Relaxed structures: Sc2Au2Zn3

Films of Sc2Au2Zn3 with (100) faces were cut to different thicknesses. Each has the bulk's composition, and bare surfaces. Indices refer to the conventional cell of the ordered crystal (C2/m). The in-plane lattice was held at the bulk's, and all atoms relaxed.

Sc2Au2Zn3 (C2/m), relaxed in r2SCAN+rVV10:
{"group": "C2/m", "cell": {"a": 9.43, "b": 4.326, "c": 6.334, "beta": 110.22}, "sites": [["Au", "4i", 0.1514, 0.5, 0.2129], ["Sc", "4i", 0.1469, 0.5, 0.7636], ["Zn", "2a", 0, 0, 0], ["Zn", "4i", 0.1055, 0, 0.4302]]}

The (100) surface of Sc2Au2Zn3 (C2/m), 4.4 Å film, relaxed in r2SCAN:
7
Lattice="4.3413 0 0 0 6.3693 0 0 0 15.6687" pbc="T T F"
Au 0 3.739 6.352
Zn 2.171 2.325 6.82
Sc 0 0.233 6.873
Zn 2.171 4.761 7.834
Zn 2.171 0.828 8.849
Sc 0 2.92 8.796
Au 0 5.783 9.317

The (100) surface of Sc2Au2Zn3 (C2/m), 4.4 Å film, relaxed in PBEsol:
7
Lattice="4.3228 0 0 0 6.335 0 0 0 15.6687" pbc="T T F"
Au 0 3.731 6.379
Zn 2.161 2.315 6.824
Sc 0 0.255 6.873
Zn 2.161 4.736 7.834
Zn 2.161 0.821 8.845
Sc 0 2.881 8.795
Au 0 5.74 9.289

The (100) surface of Sc2Au2Zn3 (C2/m), 4.4 Å film, relaxed in r2SCAN+rVV10:
7
Lattice="4.3254 0 0 0 6.3362 0 0 0 15.6687" pbc="T T F"
Au 0 3.717 6.368
Zn 2.163 2.311 6.822
Sc 0 0.24 6.858
Zn 2.163 4.736 7.834
Zn 2.163 0.826 8.847
Sc 0 2.897 8.811
Au 0 5.756 9.301

The (100) surface of Sc2Au2Zn3 (C2/m), 8.8 Å film, relaxed in r2SCAN:
14
Lattice="4.3413 0 0 0 6.3693 0 0 0 20.0589" pbc="T T F"
Sc 0 0.556 6.694
Au 0 3.817 6.677
Zn 2.171 2.501 6.804
Zn 2.171 5.09 7.356
Zn 2.171 0.865 8.669
Sc 0 2.839 9.248
Au 0 5.684 9.163
Sc 2.171 5.075 10.811
Au 2.171 2.231 10.896
Zn 0 0.681 11.39
Zn 0 2.824 12.703
Zn 0 5.414 13.255
Sc 2.171 0.989 13.365
Au 2.171 4.098 13.382

The (100) surface of Sc2Au2Zn3 (C2/m), 8.8 Å film, relaxed in PBEsol:
14
Lattice="4.3228 0 0 0 6.335 0 0 0 20.0589" pbc="T T F"
Sc 0 0.527 6.73
Au 0 3.79 6.69
Zn 2.161 2.462 6.833
Zn 2.161 5 7.488
Zn 2.161 0.855 8.695
Sc 0 2.813 9.242
Au 0 5.642 9.164
Sc 2.161 5.058 10.817
Au 2.161 2.229 10.895
Zn 0 0.682 11.364
Zn 0 2.872 12.571
Zn 0 5.41 13.226
Sc 2.161 1.01 13.329
Au 2.161 4.082 13.369

The (100) surface of Sc2Au2Zn3 (C2/m), 8.8 Å film, relaxed in r2SCAN+rVV10:
14
Lattice="4.3254 0 0 0 6.3362 0 0 0 20.0589" pbc="T T F"
Sc 0 0.527 6.679
Au 0 3.785 6.678
Zn 2.163 2.462 6.776
Zn 2.163 5.02 7.437
Zn 2.163 0.868 8.669
Sc 0 2.817 9.248
Au 0 5.656 9.161
Sc 2.163 5.056 10.811
Au 2.163 2.217 10.898
Zn 0 0.669 11.39
Zn 0 2.853 12.622
Zn 0 5.411 13.283
Sc 2.163 1.01 13.38
Au 2.163 4.088 13.381

The (100) surface of Sc2Au2Zn3 (C2/m), 13.2 Å film, relaxed in r2SCAN:
21
Lattice="4.3413 0 0 0 6.3693 0 0 0 24.4491" pbc="T T F"
Au 0 3.858 6.615
Sc 0 0.578 6.687
Zn 2.171 2.527 6.808
Zn 2.171 5.112 7.331
Zn 2.171 0.88 8.667
Au 0 5.699 9.144
Sc 0 2.884 9.156
Au 2.171 2.287 10.881
Sc 2.171 5.159 10.878
Zn 0 0.772 11.309
Zn 0 3.153 12.225
Zn 0 5.534 13.141
Sc 2.171 1.147 13.571
Au 2.171 4.019 13.568
Au 0 0.607 15.305
Sc 0 3.423 15.293
Zn 2.171 5.426 15.782
Zn 2.171 1.195 17.118
Zn 2.171 3.78 17.641
Au 0 2.448 17.834
Sc 0 5.729 17.762

The (100) surface of Sc2Au2Zn3 (C2/m), 13.2 Å film, relaxed in PBEsol:
21
Lattice="4.3228 0 0 0 6.335 0 0 0 24.4491" pbc="T T F"
Au 0 3.811 6.656
Sc 0 0.526 6.751
Zn 2.161 2.47 6.861
Zn 2.161 5.005 7.49
Zn 2.161 0.855 8.722
Sc 0 2.834 9.178
Au 0 5.637 9.177
Au 2.161 2.272 10.906
Sc 2.161 5.124 10.893
Zn 0 0.764 11.313
Zn 0 3.136 12.225
Zn 0 5.508 13.136
Au 2.161 4 13.544
Sc 2.161 1.148 13.556
Au 0 0.635 15.272
Sc 0 3.438 15.271
Zn 2.161 5.418 15.727
Zn 2.161 1.267 16.96
Zn 2.161 3.803 17.588
Sc 0 5.746 17.698
Au 0 2.462 17.793

The (100) surface of Sc2Au2Zn3 (C2/m), 13.2 Å film, relaxed in r2SCAN+rVV10:
21
Lattice="4.3254 0 0 0 6.3362 0 0 0 24.4491" pbc="T T F"
Au 0 3.837 6.628
Sc 0 0.565 6.686
Zn 2.163 2.503 6.812
Zn 2.163 5.061 7.406
Zn 2.163 0.885 8.684
Au 0 5.672 9.148
Sc 0 2.864 9.165
Au 2.163 2.276 10.893
Sc 2.163 5.139 10.881
Zn 0 0.766 11.31
Zn 0 3.137 12.225
Zn 0 5.508 13.139
Sc 2.163 1.135 13.568
Au 2.163 3.998 13.556
Au 0 0.601 15.301
Sc 0 3.41 15.284
Zn 2.163 5.389 15.765
Zn 2.163 1.213 17.043
Zn 2.163 3.77 17.637
Au 0 2.437 17.821
Sc 0 5.708 17.763
